Relaxed structures: CsGeBr2Cl

Films of CsGeBr2Cl with (010) faces were cut to different thicknesses. Each has the bulk's composition, and bare surfaces. Indices refer to the conventional cell of the ordered crystal (Cm). On the hexagonal axes of the simpler crystal in which Cl and Br aren't told apart, (010) is of the type {11-20}. The in-plane lattice was held at the bulk's, and all atoms relaxed.

CsGeBr2Cl (Cm), relaxed in PBE (GPAW):
{"group": "Cm", "cell": {"a": 8.151, "b": 7.991, "c": 5.568, "beta": 91.57}, "sites": [["Br", "4b", 0.228, 0.2592, 0.509], ["Cl", "2a", 0.4938, 0, 0.0483], ["Cs", "2a", 0.4942, 0.5, 0.0038], ["Ge", "2a", 0.0121, 0.5, 0.4739]]}

The (010) surface of CsGeBr2Cl (Cm), 4.0 Å film, relaxed in r2SCAN (VASP):
5
Lattice="5.4798 0.0253 0 -0.2051 8.0788 0 0 0 16.8478" pbc="T T F"
Br 2.686 1.99 6.582
Ge 2.623 0.291 8.424
Cs -0.055 3.515 8.424
Cl 0.12 8.056 8.424
Br 2.686 1.99 10.266

The (010) surface of CsGeBr2Cl (Cm), 4.0 Å film, relaxed in PBE (GPAW):
5
Lattice="5.5683 0.009 0 -0.2327 8.1484 0 0 0 16.8478" pbc="T T F"
Br 2.69 2.048 6.559
Ge 2.691 0.328 8.424
Cs -0.076 3.514 8.424
Cl 0.149 8.013 8.424
Br 2.69 2.048 10.289

The (010) surface of CsGeBr2Cl (Cm), 4.0 Å film, relaxed in PBE+D3(BJ) (SIESTA):
5
Lattice="5.3887 0.082 0 -0.1171 7.8568 0 0 0 16.8478" pbc="T T F"
Br 2.629 2.023 6.557
Ge 2.691 0.274 8.424
Cs 5.326 3.729 8.424
Cl 0.206 7.526 8.424
Br 2.629 2.023 10.291

The (010) surface of CsGeBr2Cl (Cm), 8.0 Å film, relaxed in r2SCAN (VASP):
10
Lattice="5.4798 0.0253 0 -0.2051 8.0788 0 0 0 20.8508" pbc="T T F"
Br 2.622 2.264 6.785
Ge 2.611 0.256 8.248
Cl 0.295 0.004 8.434
Cs -0.058 3.661 8.804
Br 2.794 1.578 10.427
Br 2.691 5.617 10.423
Cs -0.16 7.7 12.047
Cl 0.193 4.043 12.417
Ge 2.508 4.296 12.603
Br 2.52 6.303 14.065

The (010) surface of CsGeBr2Cl (Cm), 8.0 Å film, relaxed in PBE (GPAW):
10
Lattice="5.5683 0.009 0 -0.2327 8.1484 0 0 0 20.8508" pbc="T T F"
Br 2.657 2.293 6.765
Ge 2.655 0.267 8.258
Cl 0.074 8.117 8.404
Cs -0.074 3.687 8.768
Br 2.715 5.663 10.382
Br 2.831 1.589 10.469
Cs -0.191 7.761 12.083
Cl 0.19 4.043 12.447
Ge 2.539 4.341 12.592
Br 2.54 6.367 14.085

The (010) surface of CsGeBr2Cl (Cm), 8.0 Å film, relaxed in PBE+D3(BJ) (SIESTA):
10
Lattice="5.3887 0.082 0 -0.1171 7.8568 0 0 0 20.8508" pbc="T T F"
Br 2.628 2.231 6.698
Ge 2.644 0.22 8.244
Cl 0.091 7.711 8.425
Cs -0.019 3.684 8.732
Br 2.747 1.648 10.421
Br 2.689 5.577 10.43
Cs -0.078 7.613 12.119
Cl 0.15 3.783 12.426
Ge 2.585 4.148 12.606
Br 2.57 6.16 14.153

The (010) surface of CsGeBr2Cl (Cm), 12.0 Å film, relaxed in r2SCAN (VASP):
15
Lattice="5.4798 0.0253 0 -0.2051 8.0788 0 0 0 24.8538" pbc="T T F"
Br 2.568 2.332 6.793
Ge 2.563 0.3 8.234
Cl 0.267 0.071 8.499
Cs 5.382 3.792 8.795
Br 2.824 1.605 10.412
Br 2.657 5.772 10.529
Cl 0.23 3.876 12.427
Ge 2.584 4.07 12.427
Cs -0.099 7.845 12.427
Br 2.657 5.772 14.324
Br 2.824 1.605 14.442
Cs 5.382 3.792 16.059
Cl 0.267 0.071 16.355
Ge 2.563 0.3 16.62
Br 2.568 2.332 18.061

The (010) surface of CsGeBr2Cl (Cm), 12.0 Å film, relaxed in PBE (GPAW):
15
Lattice="5.5683 0.009 0 -0.2327 8.1484 0 0 0 24.8538" pbc="T T F"
Br 2.609 2.377 6.727
Ge 2.621 0.325 8.191
Cl 0.292 0.028 8.388
Cs 5.457 3.814 8.725
Br 2.851 1.627 10.406
Br 2.687 5.796 10.492
Cl 0.196 3.906 12.427
Ge 2.589 4.082 12.427
Cs -0.138 7.881 12.427
Br 2.851 1.627 14.447
Br 2.687 5.796 14.362
Cs 5.457 3.814 16.129
Cl 0.292 0.028 16.466
Ge 2.621 0.325 16.663
Br 2.609 2.377 18.127

The (010) surface of CsGeBr2Cl (Cm), 12.0 Å film, relaxed in PBE+D3(BJ) (SIESTA):
15
Lattice="5.3887 0.082 0 -0.1171 7.8568 0 0 0 24.8538" pbc="T T F"
Br 2.594 2.318 6.721
Ge 2.619 0.269 8.224
Cl 0.095 7.768 8.443
Cs -0.045 3.777 8.753
Br 2.773 1.655 10.436
Br 2.667 5.697 10.493
Cl 0.11 3.729 12.427
Ge 2.616 3.935 12.427
Cs -0.035 7.641 12.427
Br 2.773 1.655 14.418
Br 2.667 5.697 14.361
Cs -0.045 3.777 16.101
Cl 0.095 7.768 16.411
Ge 2.619 0.269 16.63
Br 2.594 2.318 18.133

The (010) surface of CsGeBr2Cl (Cm), 16.0 Å film, relaxed in r2SCAN (VASP):
20
Lattice="5.4798 0.0253 0 -0.2051 8.0788 0 0 0 28.8568" pbc="T T F"
Br 2.548 2.366 6.821
Ge 2.547 0.331 8.256
Cl 0.25 0.105 8.521
Cs 5.357 3.813 8.824
Br 2.806 1.623 10.443
Br 2.623 5.79 10.509
Ge 2.565 4.097 12.423
Cs -0.116 7.889 12.431
Cl 0.221 3.915 12.474
Br 2.695 5.819 14.298
Br 2.798 1.78 14.559
Ge 2.667 0.057 16.434
Cs -0.014 3.849 16.426
Cl 0.119 7.954 16.383
Br 2.726 1.75 18.348
Br 2.704 5.662 18.414
Cs 5.254 7.852 20.032
Cl 0.147 4.145 20.336
Ge 2.445 4.37 20.601
Br 2.446 6.406 22.035

The (010) surface of CsGeBr2Cl (Cm), 16.0 Å film, relaxed in PBE (GPAW):
20
Lattice="5.5683 0.009 0 -0.2327 8.1484 0 0 0 28.8568" pbc="T T F"
Br 2.602 2.377 6.729
Ge 2.607 0.334 8.206
Cl 0.275 0.052 8.402
Cs 5.443 3.827 8.709
Br 2.842 1.645 10.422
Br 2.67 5.796 10.413
Cl 0.188 3.95 12.413
Ge 2.567 4.128 12.39
Cs -0.15 7.957 12.395
Br 2.695 5.92 14.259
Br 2.811 1.846 14.598
Cl 0.071 8.024 16.444
Ge 2.683 0.054 16.466
Cs -0.034 3.883 16.462
Br 2.786 1.722 18.444
Br 2.725 5.719 18.435
Cs 5.327 7.902 20.148
Cl 0.159 4.127 20.454
Ge 2.49 4.409 20.651
Br 2.485 6.451 22.128

The (010) surface of CsGeBr2Cl (Cm), 16.0 Å film, relaxed in PBE+D3(BJ) (SIESTA):
20
Lattice="5.3887 0.082 0 -0.1171 7.8568 0 0 0 28.8568" pbc="T T F"
Br 2.585 2.354 6.749
Ge 2.603 0.3 8.245
Cl 0.082 7.811 8.462
Cs -0.056 3.813 8.777
Br 2.769 1.678 10.468
Br 2.653 5.729 10.495
Ge 2.596 3.941 12.42
Cl 0.116 3.759 12.453
Cs -0.041 7.68 12.468
Br 2.7 5.71 14.372
Br 2.758 1.782 14.484
Cs 0.017 3.752 16.389
Cl 0.057 7.687 16.403
Ge 2.537 7.869 16.437
Br 2.712 1.8 18.361
Br 2.711 5.607 18.389
Cs -0.115 7.741 20.08
Cl 0.141 3.882 20.395
Ge 2.545 4.228 20.612
Br 2.526 6.283 22.108
